Trigonal Pt5Ni2Si2Ge2 from first principles

This crystal was derived from Co5Ni2Si2Ge2 (P3m1; itself made from Co7Ge4 by substitution) by replacing Co by Pt.

How was it computed?
VASP relaxed the cell in r2SCAN, with PBE PAW potentials (Si, Ni, Ge_d, Pt), a 500 eV cutoff, Gaussian smearing of 0.1 eV. A copy was also relaxed with PBEsol (VASP).

Computing times, on virtual CPUs of a shared Intel Xeon server
Method | k-points | One run
r2SCAN (VASP) | 10×10×4 | not given
r2SCAN (GPAW) | 10×10×4 | 8 min on 8 CPUs
PBEsol (VASP) | 10×10×4 | not given
r2SCAN-L (VASP) | 10×10×4 | not given
mBEEF (VASP) | 10×10×4 | not given
One run is the wall time to compute the 11-atom cell from scratch, at fixed geometry with those k-points, plus any analysis of its bands, orbitals and charges, which differs between methods.

The cell's proportions changed by 27% as it relaxed. The properties listed below are for a state with no moment on Ni. The density of states is a broadened average over interpolated bands, and can be 20% or more from the value at the Fermi level itself.

Where are the atoms?
{"space_group": "P3m1 (No. 156)", "abc_angstrom": [3.89, 3.89, 12.815], "angles": [90, 90, 120], "sites": [["Si", "1c", 0.6667, 0.3333, 0.8066], ["Si", "1c", 0.6667, 0.3333, 0.2729], ["Pt", "1a", 0, 0, 0.8885], ["Pt", "1a", 0, 0, 0.3437], ["Pt", "1c", 0.6667, 0.3333, 0.4726], ["Pt", "1b", 0.3333, 0.6667, 0.7408], ["Pt", "1b", 0.3333, 0.6667, 0.2086], ["Ni", "1a", 0, 0, 0.0891], ["Ni", "1a", 0, 0, 0.6149], ["Ge", "1b", 0.3333, 0.6667, 0.0135], ["Ge", "1b", 0.3333, 0.6667, 0.5487]]}

What does the calculation predict?
Property | r2SCAN | PBEsol
Formation energy (eV/atom) | −0.428 | −0.440
Volume per atom (Å³) | 15.27 | 15.01
Density of states within 0.4 eV of E_F (states/eV per atom) | 0.35 | 0.40

It has no band gap in r2SCAN, and the states at the Fermi level are mainly Ni d and Pt d.

What is known of its stability?
At 0 K, the machine-learned potential PET-OMat-S finds no imaginary vibration in a supercell of 44 atoms.